Relaxed structures: InGa3Sb4

One point defect at a time was put into InGa3Sb4: Sb vacancy; Ga-on-Sb antisite; Li interstitial. The perfect cell has 32 atoms. Its lattice was held, and the atoms relaxed.

A neutral Sb vacancy in InGa3Sb4 (P-43m), 32-atom cell, relaxed in PBE (VASP):
31
Lattice="6.3262 6.3262 6.3262 -6.3262 -6.3262 6.3262 6.3262 -6.3262 -6.3262" pbc="T T T"
Sb 4.689 -7.848 -1.547
Ga 3.105 -3.221 -0.136
Ga 0.069 -6.309 -0.049
Sb 4.701 -4.808 1.42
Sb 8.113 -1.61 1.392
Sb 1.686 -7.887 1.49
Sb 1.663 -1.628 1.534
Ga 3.472 -6.568 3.103
In 6.322 -3.141 3.058
Ga 3.212 -0.003 3.106
In 0.041 -9.458 3.191
In -0.005 -3.265 3.182
Ga 9.389 0.022 3.163
Sb 7.706 1.721 4.613
Sb 1.787 -4.931 4.713
Sb -4.663 -4.789 4.695
Sb -1.616 -7.817 4.833
Sb 4.689 -1.543 4.802
Sb 1.686 1.493 4.762
Ga 3.472 3.106 6.081
Ga -3.115 -3.217 6.32
Ga 3.062 -3.16 6.345
Ga 0.069 -0.046 6.34
Ga 0.106 -6.284 6.365
Ga -6.058 -6.068 6.581
Sb 4.701 1.423 7.842
Sb 4.648 -4.762 7.888
Sb -1.541 -4.696 7.953
Sb 1.38 -1.71 8.044
Ga 3.105 -0.133 9.428
In -0.969 -2.603 10.046

A neutral Ga-on-Sb antisite in InGa3Sb4 (P-43m), 32-atom cell, relaxed in PBE (VASP):
{"group": "R3m", "cell": {"a": 17.893, "c": 10.957}, "sites": [["Ga", "3a", 0, 0, 0.9869], ["Ga", "9b", 0.0785, 0.157, 0.9235], ["Ga", "9b", 0.1652, 0.0826, 0.5842], ["Ga", "18c", 0.0843, 0.4173, 0.9157], ["In", "3a", 0, 0, 0.2308], ["In", "9b", 0.1671, 0.3342, 0.5845], ["Sb", "9b", 0.0805, 0.1611, 0.6728], ["Sb", "9b", 0.1668, 0.3335, 0.3254], ["Sb", "9b", 0.1695, 0.0847, 0.3345], ["Sb", "18c", 0.0065, 0.252, 0.0022]]}

A neutral Li interstitial in InGa3Sb4 (P-43m), 32-atom cell, relaxed in PBE (VASP):
{"group": "I-42m", "cell": {"a": 12.652, "c": 12.652}, "sites": [["Ga", "8f", 0, 0.2512, 0], ["Ga", "8g", 0, 0.2502, 0.5], ["Ga", "8i", 0.2466, 0.2466, 0.2462], ["In", "4d", 0, 0.5, 0.25], ["In", "4e", 0, 0, 0.2523], ["Li", "2a", 0, 0, 0], ["Sb", "8i", 0.1291, 0.1291, 0.3799], ["Sb", "8i", 0.1315, 0.1315, 0.8763], ["Sb", "16j", 0.1283, 0.3715, 0.6206]]}
